Relaxed structures: AgFeClBr3

In AgFeClBr3, every Ag atom was replaced by Na or Au. Each began in the structure of AgFeClBr3, and the atoms and the lattice relaxed within its symmetry.

NaFeClBr3 (P1), held on the lattice of AgFeClBr3, spin-polarized, relaxed in PBEsol (VASP):
12
Lattice="-2.8318 -2.9077 -5.3641 -2.9916 -2.9451 5.3722 -5.6841 5.7227 -0.0281" pbc="T T T"
Br -4.633 -1.379 -3.983
Cl -6.753 1.356 -3.951
Br -7.387 -1.77 -1.509
Br -7.317 4.018 -1.527
Br -4.242 -4.052 -1.405
Br -4.172 1.735 -1.423
Na -5.703 -0.133 -0.004
Na -5.634 5.655 -0.022
Cl -3.99 -1.524 1.431
Br -7.555 1.464 1.371
Fe -8.715 -0.099 2.632
Fe -2.961 -0.034 2.642
